Relaxed structures: Fe3Al2Si

In Fe3Al2Si, every Si atom was replaced by Ga, Ge or Sn. Each began in the structure of Fe3Al2Si, and the atoms and the lattice relaxed within its symmetry.

Fe3Al2Si (P-3m1), spin-polarized, relaxed in LDA (our DFT code) (doubtful):
{"group": "P-3m1", "cell": {"a": 3.915, "c": 4.808}, "sites": [["Al", "2d", "1/3", "2/3", 0.8413], ["Fe", "1a", 0, 0, 0], ["Fe", "2d", "1/3", "2/3", 0.3449], ["Si", "1b", 0, 0, 0.5]]}

Fe3Al2Ga (P-3m1), spin-polarized, relaxed in LDA (our DFT code):
{"group": "P-3m1", "cell": {"a": 3.985, "c": 4.875}, "sites": [["Al", "2d", "1/3", "2/3", 0.8405], ["Fe", "1a", 0, 0, 0], ["Fe", "2d", "1/3", "2/3", 0.3394], ["Ga", "1b", 0, 0, 0.5]]}

Fe3Al2Ga (P-3m1), spin-polarized, relaxed in r2SCAN (our DFT code) (doubtful):
{"group": "P-3m1", "cell": {"a": 4.158, "c": 5.044}, "sites": [["Al", "2d", "1/3", "2/3", 0.8582], ["Fe", "1a", 0, 0, 0], ["Fe", "2d", "1/3", "2/3", 0.3641], ["Ga", "1b", 0, 0, 0.5]]}

Fe3Al2Ge (P-3m1), spin-polarized, relaxed in LDA (our DFT code):
{"group": "P-3m1", "cell": {"a": 3.967, "c": 4.861}, "sites": [["Al", "2d", "1/3", "2/3", 0.8464], ["Fe", "1a", 0, 0, 0], ["Fe", "2d", "1/3", "2/3", 0.3442], ["Ge", "1b", 0, 0, 0.5]]}

Fe3Al2Sn (P-3m1), spin-polarized, relaxed in LDA (our DFT code):
{"group": "P-3m1", "cell": {"a": 4.087, "c": 5.036}, "sites": [["Al", "2d", "1/3", "2/3", 0.8476], ["Fe", "1a", 0, 0, 0], ["Fe", "2d", "1/3", "2/3", 0.3276], ["Sn", "1b", 0, 0, 0.5]]}

Fe3Al2Ge (P-3m1), held on the lattice of Fe3Al2Si, spin-polarized, relaxed in PBEsol (VASP):
{"group": "P-3m1", "cell": {"a": 3.955, "c": 4.858}, "sites": [["Al", "2d", "1/3", "2/3", 0.8453], ["Fe", "1a", 0, 0, 0], ["Fe", "2d", "1/3", "2/3", 0.3431], ["Ge", "1b", 0, 0, 0.5]]}

Fe3Al2Ge (P-3m1), held on the lattice of Fe3Al2Si, spin-polarized, relaxed in LDA (our DFT code):
{"group": "P-3m1", "cell": {"a": 3.915, "c": 4.808}, "sites": [["Al", "2d", "1/3", "2/3", 0.8454], ["Fe", "1a", 0, 0, 0], ["Fe", "2d", "1/3", "2/3", 0.3431], ["Ge", "1b", 0, 0, 0.5]]}

Fe3Al2Ge (P-3m1), held on the lattice of Fe3Al2Si, spin-polarized, relaxed in r2SCAN-L (VASP):
{"group": "P-3m1", "cell": {"a": 3.967, "c": 4.876}, "sites": [["Al", "2d", "1/3", "2/3", 0.8451], ["Fe", "1a", 0, 0, 0], ["Fe", "2d", "1/3", "2/3", 0.3424], ["Ge", "1b", 0, 0, 0.5]]}
